Relaxed structures: Hf3Ti2Ge3

In Hf3Ti2Ge3, one Ge atom in 12 was replaced by Ga, Pb or Bi. All runs used one cell of 32 atoms, in which the atoms and the lattice relaxed.

Hf3Ti2Ge3 (P63/mcm), relaxed in r2SCAN+D3(BJ):
{"group": "P6_3/mcm", "cell": {"a": 7.769, "c": 5.303}, "sites": [["Ge", "6g", 0, 0.3964, 0.75], ["Hf", "6g", 0, 0.2499, 0.25], ["Ti", "4d", "1/3", "2/3", 0]]}

Hf3Ti2Ge3 (P63/mcm), relaxed in HSE06:
{"group": "P6_3/mcm", "cell": {"a": 7.811, "c": 5.325}, "sites": [["Ge", "6g", 0, 0.3966, 0.75], ["Hf", "6g", 0, 0.2507, 0.25], ["Ti", "4d", "1/3", "2/3", 0]]}

Ga substituting for Ge in Hf3Ti2Ge3 (P63/mcm), 1 in 12, relaxed in r2SCAN:
{"group": "Amm2", "cell": {"a": 10.678, "b": 13.527, "c": 7.807}, "sites": [["Ga", "2b", 0.5, 0, 0.6017], ["Ge", "2a", 0, 0, 0.6043], ["Ge", "4c", 0.2523, 0, 0.3974], ["Ge", "4d", 0, 0.198, 0.198], ["Ge", "4e", 0.5, 0.1979, 0.1978], ["Ge", "8f", 0.2499, 0.1977, 0.8019], ["Hf", "2a", 0, 0, 0.251], ["Hf", "2b", 0.5, 0, 0.2486], ["Hf", "4c", 0.2494, 0, 0.751], ["Hf", "4d", 0, 0.1253, 0.8749], ["Hf", "4e", 0.5, 0.1246, 0.8745], ["Hf", "8f", 0.2492, 0.1251, 0.1256], ["Ti", "8f", 0.1246, 0.1666, 0.4998], ["Ti", "8f", 0.3746, 0.1675, 0.4996]]}

Ga substituting for Ge in Hf3Ti2Ge3 (P63/mcm), 1 in 12, relaxed in PBEsol:
{"group": "Amm2", "cell": {"a": 10.583, "b": 13.439, "c": 7.754}, "sites": [["Ga", "2b", 0.5, 0, 0.6007], ["Ge", "2a", 0, 0, 0.6029], ["Ge", "4c", 0.2522, 0, 0.3985], ["Ge", "4d", 0, 0.1986, 0.1986], ["Ge", "4e", 0.5, 0.1985, 0.1985], ["Ge", "8f", 0.2499, 0.1983, 0.8013], ["Hf", "2a", 0, 0, 0.2496], ["Hf", "2b", 0.5, 0, 0.2472], ["Hf", "4c", 0.2493, 0, 0.7522], ["Hf", "4d", 0, 0.1247, 0.8754], ["Hf", "4e", 0.5, 0.1241, 0.8752], ["Hf", "8f", 0.2493, 0.1245, 0.125], ["Ti", "8f", 0.1247, 0.1666, 0.4998], ["Ti", "8f", 0.3746, 0.1676, 0.4996]]}

Ga substituting for Ge in Hf3Ti2Ge3 (P63/mcm), 1 in 12, relaxed in HSE06:
{"group": "Amm2", "cell": {"a": 10.664, "b": 13.536, "c": 7.815}, "sites": [["Ga", "2b", 0.5, 0, 0.6014], ["Ge", "2a", 0, 0, 0.6037], ["Ge", "4c", 0.2522, 0, 0.3978], ["Ge", "4d", 0, 0.1982, 0.1983], ["Ge", "4e", 0.5, 0.1982, 0.1982], ["Ge", "8f", 0.2499, 0.198, 0.8016], ["Hf", "2a", 0, 0, 0.2511], ["Hf", "2b", 0.5, 0, 0.2488], ["Hf", "4c", 0.2492, 0, 0.7509], ["Hf", "4d", 0, 0.1254, 0.8748], ["Hf", "4e", 0.5, 0.1246, 0.8748], ["Hf", "8f", 0.2491, 0.1252, 0.1255], ["Ti", "8f", 0.1247, 0.1666, 0.4998], ["Ti", "8f", 0.3746, 0.1676, 0.4994]]}

Pb substituting for Ge in Hf3Ti2Ge3 (P63/mcm), 1 in 12, relaxed in r2SCAN:
{"group": "Amm2", "cell": {"a": 10.725, "b": 13.636, "c": 7.836}, "sites": [["Ge", "2a", 0, 0, 0.6034], ["Ge", "4c", 0.2491, 0, 0.3959], ["Ge", "4d", 0, 0.1977, 0.1975], ["Ge", "4e", 0.5, 0.1982, 0.2008], ["Ge", "8f", 0.249, 0.1969, 0.8017], ["Hf", "2a", 0, 0, 0.2486], ["Hf", "2b", 0.5, 0, 0.2332], ["Hf", "4c", 0.2424, 0, 0.7547], ["Hf", "4d", 0, 0.1263, 0.874], ["Hf", "4e", 0.5, 0.1301, 0.8819], ["Hf", "8f", 0.2492, 0.1263, 0.1268], ["Pb", "2b", 0.5, 0, 0.6004], ["Ti", "8f", 0.1241, 0.1667, 0.4996], ["Ti", "8f", 0.3719, 0.1713, 0.4981]]}

Pb substituting for Ge in Hf3Ti2Ge3 (P63/mcm), 1 in 12, relaxed in PBEsol:
{"group": "Amm2", "cell": {"a": 10.631, "b": 13.544, "c": 7.783}, "sites": [["Ge", "2a", 0, 0, 0.602], ["Ge", "4c", 0.2489, 0, 0.3971], ["Ge", "4d", 0, 0.1982, 0.1981], ["Ge", "4e", 0.5, 0.1989, 0.2013], ["Ge", "8f", 0.2489, 0.1975, 0.8012], ["Hf", "2a", 0, 0, 0.2472], ["Hf", "2b", 0.5, 0, 0.2317], ["Hf", "4c", 0.2425, 0, 0.756], ["Hf", "4d", 0, 0.1256, 0.8746], ["Hf", "4e", 0.5, 0.1295, 0.8824], ["Hf", "8f", 0.2493, 0.1257, 0.1263], ["Pb", "2b", 0.5, 0, 0.5992], ["Ti", "8f", 0.1241, 0.1667, 0.4997], ["Ti", "8f", 0.3718, 0.1714, 0.498]]}

Pb substituting for Ge in Hf3Ti2Ge3 (P63/mcm), 1 in 12, relaxed in HSE06:
{"group": "Amm2", "cell": {"a": 10.708, "b": 13.635, "c": 7.844}, "sites": [["Ge", "2a", 0, 0, 0.6028], ["Ge", "4c", 0.2492, 0, 0.3964], ["Ge", "4d", 0, 0.198, 0.1977], ["Ge", "4e", 0.5, 0.1985, 0.201], ["Ge", "8f", 0.2491, 0.1973, 0.8013], ["Hf", "2a", 0, 0, 0.2491], ["Hf", "2b", 0.5, 0, 0.2348], ["Hf", "4c", 0.2428, 0, 0.7538], ["Hf", "4d", 0, 0.1264, 0.8739], ["Hf", "4e", 0.5, 0.13, 0.8817], ["Hf", "8f", 0.2491, 0.1263, 0.1268], ["Pb", "2b", 0.5, 0, 0.6004], ["Ti", "8f", 0.1243, 0.1667, 0.4996], ["Ti", "8f", 0.3721, 0.1711, 0.4982]]}

Bi substituting for Ge in Hf3Ti2Ge3 (P63/mcm), 1 in 12, relaxed in r2SCAN:
{"group": "Amm2", "cell": {"a": 10.722, "b": 13.65, "c": 7.836}, "sites": [["Bi", "2b", 0.5, 0, 0.6014], ["Ge", "2a", 0, 0, 0.6032], ["Ge", "4c", 0.2475, 0, 0.3949], ["Ge", "4d", 0, 0.1976, 0.1973], ["Ge", "4e", 0.5, 0.1984, 0.201], ["Ge", "8f", 0.2489, 0.197, 0.802], ["Hf", "2a", 0, 0, 0.2482], ["Hf", "2b", 0.5, 0, 0.2316], ["Hf", "4c", 0.2421, 0, 0.7545], ["Hf", "4d", 0, 0.1263, 0.8738], ["Hf", "4e", 0.5, 0.1312, 0.8829], ["Hf", "8f", 0.2497, 0.1267, 0.127], ["Ti", "8f", 0.1243, 0.1667, 0.4997], ["Ti", "8f", 0.3719, 0.1712, 0.498]]}

Bi substituting for Ge in Hf3Ti2Ge3 (P63/mcm), 1 in 12, relaxed in PBEsol:
{"group": "Amm2", "cell": {"a": 10.628, "b": 13.558, "c": 7.784}, "sites": [["Bi", "2b", 0.5, 0, 0.6], ["Ge", "2a", 0, 0, 0.6018], ["Ge", "4c", 0.2474, 0, 0.3963], ["Ge", "4d", 0, 0.1982, 0.198], ["Ge", "4e", 0.5, 0.199, 0.2015], ["Ge", "8f", 0.2488, 0.1976, 0.8014], ["Hf", "2a", 0, 0, 0.2469], ["Hf", "2b", 0.5, 0, 0.2303], ["Hf", "4c", 0.2422, 0, 0.7559], ["Hf", "4d", 0, 0.1256, 0.8744], ["Hf", "4e", 0.5, 0.1303, 0.8834], ["Hf", "8f", 0.2498, 0.126, 0.1264], ["Ti", "8f", 0.1243, 0.1666, 0.4998], ["Ti", "8f", 0.3718, 0.1713, 0.4979]]}

Bi substituting for Ge in Hf3Ti2Ge3 (P63/mcm), 1 in 12, relaxed in r2SCAN+D3(BJ):
{"group": "Amm2", "cell": {"a": 10.658, "b": 13.587, "c": 7.798}, "sites": [["Bi", "2b", 0.5, 0, 0.6009], ["Ge", "2a", 0, 0, 0.6027], ["Ge", "4c", 0.2475, 0, 0.3954], ["Ge", "4d", 0, 0.1978, 0.1975], ["Ge", "4e", 0.5, 0.1986, 0.2012], ["Ge", "8f", 0.2489, 0.1972, 0.8018], ["Hf", "2a", 0, 0, 0.2473], ["Hf", "2b", 0.5, 0, 0.2311], ["Hf", "4c", 0.2423, 0, 0.7555], ["Hf", "4d", 0, 0.126, 0.8741], ["Hf", "4e", 0.5, 0.1307, 0.883], ["Hf", "8f", 0.2497, 0.1263, 0.1267], ["Ti", "8f", 0.1243, 0.1666, 0.4997], ["Ti", "8f", 0.3719, 0.1712, 0.498]]}

Bi substituting for Ge in Hf3Ti2Ge3 (P63/mcm), 1 in 12, relaxed in HSE06:
{"group": "Amm2", "cell": {"a": 10.706, "b": 13.645, "c": 7.844}, "sites": [["Bi", "2b", 0.5, 0, 0.6014], ["Ge", "2a", 0, 0, 0.6027], ["Ge", "4c", 0.2476, 0, 0.3954], ["Ge", "4d", 0, 0.198, 0.1976], ["Ge", "4e", 0.5, 0.1986, 0.2012], ["Ge", "8f", 0.249, 0.1974, 0.8016], ["Hf", "2a", 0, 0, 0.2491], ["Hf", "2b", 0.5, 0, 0.2338], ["Hf", "4c", 0.2425, 0, 0.7532], ["Hf", "4d", 0, 0.1265, 0.8737], ["Hf", "4e", 0.5, 0.1311, 0.8827], ["Hf", "8f", 0.2497, 0.1266, 0.127], ["Ti", "8f", 0.1245, 0.1667, 0.4997], ["Ti", "8f", 0.3722, 0.171, 0.4981]]}
